Relaxed structures: Ba2Cd

Films of Ba2Cd with (110) faces were cut to different thicknesses. Each has the bulk's composition, and bare surfaces. The in-plane lattice was held at the bulk's, and all atoms relaxed.

Ba2Cd (I4/mmm), relaxed in PBEsol+SOC (our DFT code):
{"group": "I4/mmm", "cell": {"a": 4.201, "c": 14.83}, "sites": [["Ba", "4e", 0, 0, 0.3685], ["Cd", "2a", 0, 0, 0]]}

Ba2Cd (I4/mmm), relaxed in r2SCAN+SOC (our DFT code):
{"group": "I4/mmm", "cell": {"a": 4.289, "c": 15.458}, "sites": [["Ba", "4e", 0, 0, 0.3711], ["Cd", "2a", 0, 0, 0]]}

The (110) surface of Ba2Cd (I4/mmm), 8.9 Å film, relaxed in r2SCAN (our DFT code):
9
Lattice="6.0706 0 0 -3.0353 7.7268 0 0 0 18.9303" pbc="T T F"
Ba 0 2.025 6.47
Ba 3.035 5.702 6.47
Cd 3.035 0 6.615
Cd 0 0 9.465
Ba 3.035 2.038 9.465
Ba 0 5.689 9.465
Cd 3.035 0 12.315
Ba 0 2.025 12.46
Ba 3.035 5.702 12.46

The (110) surface of Ba2Cd (I4/mmm), 8.9 Å film, relaxed in PBEsol (Quantum ESPRESSO):
9
Lattice="5.95 0 0 -2.975 7.4213 0 0 0 18.9303" pbc="T T F"
Ba 0 1.977 6.518
Ba 2.975 5.444 6.518
Cd 2.975 0 6.655
Cd 0 0 9.465
Ba 2.975 1.993 9.465
Ba 0 5.428 9.465
Cd 2.975 0 12.275
Ba 0 1.977 12.412
Ba 2.975 5.444 12.412

The (110) surface of Ba2Cd (I4/mmm), 8.9 Å film, relaxed in PBEsol+SOC (our DFT code):
9
Lattice="5.9409 0 0 -2.9705 7.4146 0 0 0 18.9303" pbc="T T F"
Ba 0 1.974 6.523
Ba 2.97 5.441 6.523
Cd 2.97 0 6.662
Cd 0 0 9.465
Ba 2.97 1.988 9.465
Ba 0 5.426 9.465
Cd 2.97 0 12.268
Ba 0 1.974 12.407
Ba 2.97 5.441 12.407

The (110) surface of Ba2Cd (I4/mmm), 8.9 Å film, relaxed in r2SCAN+SOC (our DFT code):
9
Lattice="6.0663 0 0 -3.0331 7.7286 0 0 0 18.9303" pbc="T T F"
Ba 0 2.025 6.47
Ba 3.033 5.704 6.47
Cd 3.033 0 6.616
Cd 0 0 9.465
Ba 3.033 2.037 9.465
Ba 0 5.691 9.465
Cd 3.033 0 12.314
Ba 0 2.025 12.46
Ba 3.033 5.704 12.46

The (110) surface of Ba2Cd (I4/mmm), 11.9 Å film, relaxed in r2SCAN (our DFT code):
12
Lattice="6.0706 0 0 -3.0353 7.7268 0 0 0 21.8954" pbc="T T F"
Ba 0 2.046 6.418
Ba 3.035 5.681 6.418
Cd 3.035 0 6.606
Cd 0 0 9.268
Ba 3.035 2.005 9.493
Ba 0 5.722 9.493
Ba 0 2.005 12.403
Ba 3.035 5.722 12.403
Cd 3.035 0 12.627
Cd 0 0 15.289
Ba 3.035 2.046 15.478
Ba 0 5.681 15.478

The (110) surface of Ba2Cd (I4/mmm), 11.9 Å film, relaxed in PBEsol (Quantum ESPRESSO):
12
Lattice="5.95 0 0 -2.975 7.4213 0 0 0 21.8954" pbc="T T F"
Ba 0 2 6.501
Ba 2.975 5.421 6.501
Cd 2.975 0 6.687
Cd 0 0 9.306
Ba 2.975 1.965 9.526
Ba 0 5.456 9.526
Ba 0 1.965 12.369
Ba 2.975 5.456 12.369
Cd 2.975 0 12.589
Cd 0 0 15.208
Ba 2.975 2 15.395
Ba 0 5.421 15.395

The (110) surface of Ba2Cd (I4/mmm), 11.9 Å film, relaxed in PBEsol+SOC (our DFT code):
12
Lattice="5.9409 0 0 -2.9705 7.4146 0 0 0 21.8954" pbc="T T F"
Ba 0 1.997 6.507
Ba 2.97 5.418 6.507
Cd 2.97 0 6.697
Cd 0 0 9.31
Ba 2.97 1.962 9.528
Ba 0 5.453 9.528
Ba 0 1.962 12.367
Ba 2.97 5.453 12.367
Cd 2.97 0 12.585
Cd 0 0 15.199
Ba 2.97 1.997 15.389
Ba 0 5.418 15.389

The (110) surface of Ba2Cd (I4/mmm), 11.9 Å film, relaxed in r2SCAN+SOC (our DFT code):
12
Lattice="6.0663 0 0 -3.0331 7.7286 0 0 0 21.8954" pbc="T T F"
Ba 0 2.045 6.416
Ba 3.033 5.684 6.416
Cd 3.033 0 6.609
Cd 0 0 9.268
Ba 3.033 2.005 9.492
Ba 0 5.723 9.492
Ba 0 2.005 12.403
Ba 3.033 5.723 12.403
Cd 3.033 0 12.627
Cd 0 0 15.286
Ba 3.033 2.045 15.479
Ba 0 5.684 15.479

The (110) surface of Ba2Cd (I4/mmm), 14.8 Å film, relaxed in r2SCAN (our DFT code):
15
Lattice="6.0706 0 0 -3.0353 7.7268 0 0 0 24.8605" pbc="T T F"
Ba 0 2.036 6.379
Ba 3.035 5.691 6.379
Cd 3.035 0 6.567
Cd 0 0 9.295
Ba 3.035 2.019 9.435
Ba 0 5.708 9.435
Cd 3.035 0 12.43
Ba 0 1.989 12.43
Ba 3.035 5.738 12.43
Ba 3.035 2.019 15.426
Ba 0 5.708 15.426
Cd 0 0 15.566
Cd 3.035 0 18.293
Ba 0 2.036 18.482
Ba 3.035 5.691 18.482

The (110) surface of Ba2Cd (I4/mmm), 14.8 Å film, relaxed in PBEsol (Quantum ESPRESSO):
15
Lattice="5.95 0 0 -2.975 7.4213 0 0 0 24.8605" pbc="T T F"
Ba 0 1.987 6.487
Ba 2.975 5.435 6.487
Cd 2.975 0 6.677
Cd 0 0 9.358
Ba 2.975 1.985 9.494
Ba 0 5.436 9.494
Cd 2.975 0 12.43
Ba 0 1.945 12.43
Ba 2.975 5.476 12.43
Ba 2.975 1.985 15.366
Ba 0 5.436 15.366
Cd 0 0 15.503
Cd 2.975 0 18.183
Ba 0 1.987 18.374
Ba 2.975 5.435 18.374

The (110) surface of Ba2Cd (I4/mmm), 14.8 Å film, relaxed in PBEsol+SOC (our DFT code):
15
Lattice="5.9409 0 0 -2.9705 7.4146 0 0 0 24.8605" pbc="T T F"
Ba 0 1.983 6.499
Ba 2.97 5.432 6.499
Cd 2.97 0 6.691
Cd 0 0 9.364
Ba 2.97 1.98 9.501
Ba 0 5.434 9.501
Cd 2.97 0 12.43
Ba 0 1.94 12.43
Ba 2.97 5.475 12.43
Ba 2.97 1.98 15.36
Ba 0 5.434 15.36
Cd 0 0 15.497
Cd 2.97 0 18.17
Ba 0 1.983 18.362
Ba 2.97 5.432 18.362

The (110) surface of Ba2Cd (I4/mmm), 14.8 Å film, relaxed in r2SCAN+SOC (our DFT code):
15
Lattice="6.0663 0 0 -3.0331 7.7286 0 0 0 24.8605" pbc="T T F"
Ba 0 2.035 6.38
Ba 3.033 5.694 6.38
Cd 3.033 0 6.572
Cd 0 0 9.296
Ba 3.033 2.019 9.437
Ba 0 5.709 9.437
Cd 3.033 0 12.43
Ba 0 1.988 12.43
Ba 3.033 5.741 12.43
Ba 3.033 2.019 15.424
Ba 0 5.709 15.424
Cd 0 0 15.565
Cd 3.033 0 18.288
Ba 0 2.035 18.48
Ba 3.033 5.694 18.48

The (110) surface of Ba2Cd (I4/mmm), 17.8 Å film, relaxed in r2SCAN (our DFT code):
18
Lattice="6.0706 0 0 -3.0353 7.7268 0 0 0 27.8256" pbc="T T F"
Ba 0 2.034 6.341
Ba 3.035 5.693 6.341
Cd 3.035 0 6.539
Cd 0 0 9.231
Ba 3.035 2.013 9.404
Ba 0 5.714 9.404
Ba 0 1.995 12.371
Ba 3.035 5.732 12.371
Cd 3.035 0 12.465
Cd 0 0 15.361
Ba 3.035 1.995 15.454
Ba 0 5.732 15.454
Ba 0 2.013 18.422
Ba 3.035 5.714 18.422
Cd 3.035 0 18.595
Cd 0 0 21.286
Ba 3.035 2.034 21.485
Ba 0 5.693 21.485

The (110) surface of Ba2Cd (I4/mmm), 17.8 Å film, relaxed in PBEsol (Quantum ESPRESSO):
18
Lattice="5.95 0 0 -2.975 7.4213 0 0 0 27.8256" pbc="T T F"
Ba 0 1.986 6.477
Ba 2.975 5.435 6.477
Cd 2.975 0 6.668
Cd 0 0 9.333
Ba 2.975 1.971 9.49
Ba 0 5.45 9.49
Ba 0 1.954 12.401
Ba 2.975 5.467 12.401
Cd 2.975 0 12.48
Cd 0 0 15.346
Ba 2.975 1.954 15.424
Ba 0 5.467 15.424
Ba 0 1.971 18.336
Ba 2.975 5.45 18.336
Cd 2.975 0 18.493
Cd 0 0 21.157
Ba 2.975 1.986 21.348
Ba 0 5.435 21.348

The (110) surface of Ba2Cd (I4/mmm), 17.8 Å film, relaxed in PBEsol+SOC (our DFT code):
18
Lattice="5.9409 0 0 -2.9705 7.4146 0 0 0 27.8256" pbc="T T F"
Ba 0 1.983 6.492
Ba 2.97 5.432 6.492
Cd 2.97 0 6.685
Cd 0 0 9.339
Ba 2.97 1.967 9.499
Ba 0 5.448 9.499
Ba 0 1.95 12.404
Ba 2.97 5.464 12.404
Cd 2.97 0 12.484
Cd 0 0 15.341
Ba 2.97 1.95 15.422
Ba 0 5.464 15.422
Ba 0 1.967 18.326
Ba 2.97 5.448 18.326
Cd 2.97 0 18.486
Cd 0 0 21.141
Ba 2.97 1.983 21.334
Ba 0 5.432 21.334

The (110) surface of Ba2Cd (I4/mmm), 17.8 Å film, relaxed in r2SCAN+SOC (our DFT code):
18
Lattice="6.0663 0 0 -3.0331 7.7286 0 0 0 27.8256" pbc="T T F"
Ba 0 2.034 6.343
Ba 3.033 5.694 6.343
Cd 3.033 0 6.542
Cd 0 0 9.234
Ba 3.033 2.012 9.406
Ba 0 5.716 9.406
Ba 0 1.994 12.372
Ba 3.033 5.734 12.372
Cd 3.033 0 12.466
Cd 0 0 15.36
Ba 3.033 1.994 15.453
Ba 0 5.734 15.453
Ba 0 2.012 18.42
Ba 3.033 5.716 18.42
Cd 3.033 0 18.591
Cd 0 0 21.283
Ba 3.033 2.034 21.483
Ba 0 5.694 21.483
